Crystal record: RbNa5S6 (Amm2)

This crystal was built from KNa5S6 (Amm2; itself made from NaS by substitution) by replacing K by Rb.

How was it computed?
Structure relaxed by LDA in the program VASP. Also run on that structure: the hybrid HSE06@PBE (GPAW) and LAK (VASP). Relaxed separately: the machine-learned potential PET-MAD-S 1.6.

Computing times, on virtual CPUs of a shared server
Method | k-points | One run
LDA (VASP) | 5×4×4 | not given
LAK (VASP) | 5×4×4 | not given
HSE06@PBE (GPAW) | 3×2×2 | 92 s on 2 CPUs
PET-MAD-S 1.6 | n/a | under 1 s on 1 CPU
One run is the wall time to compute the 12-atom cell from scratch, at fixed geometry with those k-points, plus any analysis of its bands, orbitals and charges, which differs between methods.

A machine-learned potential finds that this structure, once disturbed, distorts and gains at least 5 meV per atom. The formation energy's elemental references include the S8 molecule.

Where are the atoms?
data_RbNa5S6
_symmetry_space_group_name_H-M 'Amm2'
_symmetry_Int_Tables_number 38
_cell_length_a 5.23
_cell_length_b 13.325
_cell_length_c 7.824
_cell_angle_alpha 90
_cell_angle_beta 90
_cell_angle_gamma 90
loop_
_atom_site_label
_atom_site_fract_x
_atom_site_fract_y
_atom_site_fract_z
Na1 0 0.3441 0.3416
Na2 0.5 0.1753 0.1797
Na3 0.5 0 0.6443
S1 0.2979 0 0.9735
S2 0.2053 0.3211 0.0138
Rb1 0 0 0.3108

Rb has 6 S at 3.06 Å; Na has 6 S at 2.78 to 3.03 Å.

What is known of its stability?
At 0 K, PET-MAD-S 1.6 finds a vibration that is very soft or unstable.

What does the calculation predict?
Property | Method and value
Band gap (eV) | LDA gives 0.67, HSE06@PBE gives 1.85, LAK gives 1.46
Formation energy (eV/atom) | LDA gives −0.914, PET-MAD-S 1.6 gives −1.007
Volume per atom (Å³) | LDA gives 22.72, PET-MAD-S 1.6 gives 24.50
Harmonic-mean electron mass (m_e) | LDA gives 0.338
Harmonic-mean hole mass (m_e) | LDA gives 1.25

In LDA the gap is indirect; the valence edge is mainly S p; the conduction edge is mainly S p and S s.